Crystal record: W2TiMoO8 (Cm)

This crystal was derived from W2TiVO8 (Cm; itself made from TiO2 by substitution) by replacing V by Mo.

Method
Our DFT code relaxed the cell in r2SCAN, with our DFT code's soft PAW datasets, plane waves to 500 eV, Gaussian smearing of 0.1 eV. A copy was also relaxed with PBEsol (our DFT code) and the machine-learned potential MACE-MPA-0.

Computing times, on virtual CPUs of a shared Intel Xeon (Granite Rapids) server
Method | k-points | One run
r2SCAN (our DFT code) | 9×9×5 | 4.4 min on 2 CPUs
r2SCAN (VASP) | 9×9×5 | not given
PBEsol (our DFT code) | 9×9×5 | 74 s on 4 CPUs
revTPSS (VASP) | 9×9×5 | not given
MACE-MPA-0 | n/a | under 1 s on 1 CPU
One run is the wall time to compute the 12-atom cell from scratch, at fixed geometry with those k-points, plus any analysis of its bands, orbitals and charges, which differs between methods.

The density of states is a broadened average over interpolated bands, and can be 20% or more from the value at the Fermi level itself.

Structure
data_W2TiMoO8
_symmetry_space_group_name_H-M 'Cm'
_symmetry_Int_Tables_number 8
_cell_length_a 9.654
_cell_length_b 3.948
_cell_length_c 7.808
_cell_angle_alpha 90
_cell_angle_beta 116.88
_cell_angle_gamma 90
loop_
_atom_site_label
_atom_site_fract_x
_atom_site_fract_y
_atom_site_fract_z
O1 0.0183 0 0.7574
O2 0.779 0 0.8786
O3 0.5098 0 0.0052
O4 0.2119 0 0.6099
O5 0.9925 0 0.2556
O6 0.7439 0 0.3756
O7 0.4834 0 0.4954
O8 0.25 0 0.1109
Ti1 0.2785 0 0.8872
Mo1 0.2364 0 0.3618
W1 0.0154 0 0.0156
W2 0.9808 0 0.4969

Properties
Property | Method and value
Formation energy (eV/atom) | r2SCAN gives −2.281, PBEsol gives −2.198
Volume per atom (Å³) | r2SCAN gives 11.06, PBEsol gives 10.83, MACE-MPA-0 gives 13.50
Density of states within 0.4 eV of E_F (states/eV per atom) | r2SCAN gives 0.28, PBEsol gives 0.28

It has no band gap in r2SCAN, and the states at the Fermi level are mainly W d and Mo d.

Stability
At 0 K, MACE-MPA-0 finds it unstable, with imaginary vibration at the zone centre (down to 79i cm⁻¹).